Trigonal Sc3AgHg2 from first principles

Sc3AgHg2 was derived from ScHg (Pm-3m) by replacing 33.3% of the Hg by Ag in an ordered pattern.

We optimised the atoms and lattice with plane-wave PBEsol in VASP, keeping the symmetry. For comparison we relaxed it with the machine-learned potential PET-OMAD-S.

Computing times, on virtual CPUs of a shared Intel Xeon server
Method | k-points | One run
PBEsol (VASP) | 9×9×6 | 1.9 min on 1 CPU
revTPSS (VASP) | 9×9×6 | 5.9 min on 1 CPU
PET-OMAD-S | n/a | under 1 s on 1 CPU
One run is the wall time to compute the 6-atom cell from scratch, at fixed geometry with those k-points, plus any analysis of its bands, orbitals and charges, which differs between methods.

The thermal expansion is from quasi-harmonic theory to first order, for the perfect crystal. Against 85 measured crystals, PBEsol's mean coefficient was typically 8% off in insulators and 12% in metals, mostly too low, and one time in ten a quarter off or more. The phonons were computed in supercells, with k-meshes of their own and a smearing of 0.3 eV. The learned potential's expansion is only a rough guide: typically 10% off PBEsol's, and at times a third or more. A metal's electrons add a small part, which the learned potential leaves out. The heat capacity is that of harmonic phonons and any free electrons at the static lattice, with the work of expansion. Against 97 measured crystals, PBEsol's heat capacity was typically 1.5% off, and one time in ten 5% or more.

The crystal is trigonal (P-3m1). Its primitive cell in POSCAR format:
Sc3AgHg2
1.0
3.4395 0 3.4395
0 3.4395 3.4395
-3.4484 -3.4484 3.4484
Sc Ag Hg
3 1 2
Direct
0.3333 0.3333 0.831
0.6667 0.6667 0.169
0 0 0.5
0 0 0
0.3333 0.3333 0.32
0.6667 0.6667 0.68

Property | PBEsol | PET-OMAD-S
Formation energy (eV/atom) | −0.468 | −0.472
Volume per atom (Å³) | 20.40 | 20.35
Mean linear thermal expansion coefficient at 300 K (10⁻⁶/K) | 12.8 | 15.2
Heat capacity at constant pressure at 300 K (J/(K·mol of atoms)) | 25.3 | 24.8

It has no band gap in PBEsol, and the states at the Fermi level are mainly Sc d.

At 0 K, PBEsol finds no imaginary vibration at the zone centre. Its PBEsol energy of mixing from ScHg and ScAg in the Pm-3m structure is −6 meV/atom.